Cubic CuGa5Se8 from first principles

CuGa5Se8 was modelled from CuAl5Se8 (F-43m) by replacing Al by Ga.

Method
Our DFT code relaxed the cell in r2SCAN, with our DFT code's soft PAW datasets, plane waves to 500 eV, Gaussian smearing of 0.1 eV. A copy was also relaxed with PBEsol (our DFT code) and the machine-learned potential SevenNet-l3i5.

Computing times, on virtual CPUs of a shared Intel Xeon (Granite Rapids) server
Method | k-points | One run
r2SCAN (our DFT code) | 5×5×5 | 3.2 min on 1 CPU
PBEsol (our DFT code) | 5×5×5 | 2.7 min on 1 CPU
TPSS (VASP) | 5×5×5 | not given
SevenNet-l3i5 | n/a | under 1 s on 1 CPU
One run is the wall time to compute the 14-atom cell from scratch, at fixed geometry with those k-points, plus any analysis of its bands, orbitals and charges, which differs between methods.

The density of states is a broadened average over interpolated bands, and can be 20% or more from the value at the Fermi level itself.

Structure
The crystal is cubic (F-43m). Its primitive cell in fractional coordinates:
a, b, c = 7.543, 7.543, 7.543 Å; α, β, γ = 60°, 60°, 60°
Ga 0.75 0.75 0.75
Ga 0.6035 0.1322 0.1322
Ga 0.1322 0.6035 0.1322
Ga 0.1322 0.1322 0.1322
Ga 0.1322 0.1322 0.6035
Cu 0.5 0.5 0.5
Se 0.8833 0.8833 0.35
Se 0.8833 0.8833 0.8833
Se 0.8833 0.35 0.8833
Se 0.35 0.8833 0.8833
Se 0.8908 0.3697 0.3697
Se 0.3697 0.8908 0.3697
Se 0.3697 0.3697 0.3697
Se 0.3697 0.3697 0.8908

Properties
Property | Method and value
Formation energy (eV/atom) | r2SCAN gives −0.532, PBEsol gives −0.440, SevenNet-l3i5 gives −0.426
Volume per atom (Å³) | r2SCAN gives 21.67, PBEsol gives 21.34, SevenNet-l3i5 gives 22.38
Density of states within 0.4 eV of E_F (states/eV per atom) | r2SCAN gives 0.23, PBEsol gives 0.23
Highest phonon at Γ (cm⁻¹) | r2SCAN gives 249, PBEsol gives 246, SevenNet-l3i5 gives 236

It has no band gap in r2SCAN, and the states at the Fermi level are mainly Se p and Cu d.

Stability
At 0 K, r2SCAN finds no imaginary vibration at the zone centre, though SevenNet-l3i5 finds it unstable against strain.